Relaxed structures: Co2Ge

In Co2Ge, every Ge atom was replaced by Si, In or Sn. Each began in the structure of Co2Ge, and the atoms and the lattice relaxed within its symmetry.

Co2Sn (P63/mmc), spin-polarized, unstable to distortion according to a learned potential, relaxed in r2SCAN (VASP):
{"group": "P6_3/mmc", "cell": {"a": 4.31, "c": 5.129}, "sites": [["Co", "2a", 0, 0, 0], ["Co", "2d", "1/3", "2/3", 0.75], ["Sn", "2c", "1/3", "2/3", 0.25]]}

Co2Sn (P63/mmc), spin-polarized, unstable to distortion according to a learned potential, relaxed in PBEsol (VASP):
{"group": "P6_3/mmc", "cell": {"a": 4.228, "c": 5.13}, "sites": [["Co", "2a", 0, 0, 0], ["Co", "2d", "1/3", "2/3", 0.75], ["Sn", "2c", "1/3", "2/3", 0.25]]}

Co2Sn (P63/mmc), held on the lattice of Co2Ge, spin-polarized, relaxed in r2SCAN (VASP):
{"group": "P6_3/mmc", "cell": {"a": 3.957, "c": 4.941}, "sites": [["Co", "2a", 0, 0, 0], ["Co", "2d", "1/3", "2/3", 0.75], ["Sn", "2c", "1/3", "2/3", 0.25]]}

Co2Sn (P63/mmc), held on the lattice of Co2Ge, spin-polarized, relaxed in PBEsol (VASP):
{"group": "P6_3/mmc", "cell": {"a": 3.948, "c": 4.93}, "sites": [["Co", "2a", 0, 0, 0], ["Co", "2d", "1/3", "2/3", 0.75], ["Sn", "2c", "1/3", "2/3", 0.25]]}
